Monoclinic HfW2ZrO8 from first principles

HfW2ZrO8 was derived from HfW2TiO8 (P2/m; itself made from TiO2 by substitution) by replacing Ti by Nb, then replacing Nb by Zr.

How was it computed?
We optimised the atoms and lattice with plane-wave PBEsol in VASP, keeping the symmetry.

Computing times, on virtual CPUs of a shared Intel Xeon (Granite Rapids) server
Method | k-points | One run
PBEsol (VASP) | 7×11×3 | not given
r2SCAN (our DFT code) | 7×11×3 | 1.9 min on 1 CPU
One run is the wall time to compute the 12-atom cell from scratch, at fixed geometry with those k-points, plus any analysis of its bands, orbitals and charges, which differs between methods.

The density of states is a broadened average over interpolated bands, and can be 20% or more from the value at the Fermi level itself.

Where are the atoms?
data_HfW2ZrO8
_symmetry_space_group_name_H-M 'P2/m'
_symmetry_Int_Tables_number 10
_cell_length_a 4.888
_cell_length_b 2.969
_cell_length_c 9.851
_cell_angle_alpha 90
_cell_angle_beta 90.85
_cell_angle_gamma 90
loop_
_atom_site_label
_atom_site_fract_x
_atom_site_fract_y
_atom_site_fract_z
O1 0.3152 0.5 0.3574
O2 0.2015 0 0.603
O3 0.2313 0 0.1078
O4 0.7217 0.5 0.1621
Zr1 0 0.5 0
Hf1 0 0.5 0.5
W1 0.501 0 0.25

What does the calculation predict?
Formation energy (eV/atom): PBEsol gives −2.579
Volume per atom (Å³): PBEsol gives 11.91
Density of states within 0.4 eV of E_F (states/eV per atom): PBEsol gives 0.51

It has no band gap in PBEsol. The machine-learned potential MACE-MPA-0 has no result, as it relaxes the parent to another structure.

What is known of its stability?
At 0 K, PBEsol in our DFT code finds no imaginary vibration at the zone centre.